Relaxed structures: AlBN2

In AlBN2, every Al atom was replaced by In or Sb. Each began in the structure of AlBN2, and the atoms and the lattice relaxed within its symmetry.

AlBN2 (P3m1), unstable to distortion according to a learned potential, relaxed in rev-vdW-DF2 (VASP):
{"group": "P3m1", "cell": {"a": 2.795, "c": 14.518}, "sites": [["Al", "1a", 0, 0, 0.9853], ["Al", "1b", "1/3", "2/3", 0.4755], ["Al", "1b", "1/3", "2/3", 0.8122], ["B", "1a", 0, 0, 0.3115], ["B", "1a", 0, 0, 0.6469], ["B", "1b", "1/3", "2/3", 0.1451], ["N", "1b", "1/3", "2/3", 0.0363], ["N", "1b", "1/3", "2/3", 0.3393], ["N", "1b", "1/3", "2/3", 0.6777], ["N", "1c", "2/3", "1/3", 0.1771], ["N", "1c", "2/3", "1/3", 0.5269], ["N", "1c", "2/3", "1/3", 0.8662]]}

InBN2 (P3m1), unstable to distortion according to a learned potential, relaxed in rev-vdW-DF2 (VASP) (doubtful: the result may have an error that comes from the set-up or the analysis):
{"group": "P3m1", "cell": {"a": 2.866, "c": 17.788}, "sites": [["B", "1a", 0, 0, 0.3002], ["B", "1a", 0, 0, 0.6491], ["B", "1b", "1/3", "2/3", 0.1321], ["In", "1a", 0, 0, 0.9735], ["In", "1b", "1/3", "2/3", 0.4926], ["In", "1b", "1/3", "2/3", 0.8051], ["N", "1b", "1/3", "2/3", 0.0462], ["N", "1b", "1/3", "2/3", 0.3027], ["N", "1b", "1/3", "2/3", 0.6808], ["N", "1c", "2/3", "1/3", 0.1522], ["N", "1c", "2/3", "1/3", 0.5794], ["N", "1c", "2/3", "1/3", 0.8861]]}

SbBN2 (P3m1), held on the lattice of AlBN2, relaxed in rev-vdW-DF2 (VASP):
{"group": "P3m1", "cell": {"a": 2.795, "c": 14.519}, "sites": [["B", "1a", 0, 0, 0.2981], ["B", "1a", 0, 0, 0.623], ["B", "1b", "1/3", "2/3", 0.1676], ["N", "1b", "1/3", "2/3", 0.0678], ["N", "1b", "1/3", "2/3", 0.3101], ["N", "1b", "1/3", "2/3", 0.6531], ["N", "1c", "2/3", "1/3", 0.1862], ["N", "1c", "2/3", "1/3", 0.5452], ["N", "1c", "2/3", "1/3", 0.9136], ["Sb", "1a", 0, 0, 0.9925], ["Sb", "1b", "1/3", "2/3", 0.4542], ["Sb", "1b", "1/3", "2/3", 0.7887]]}
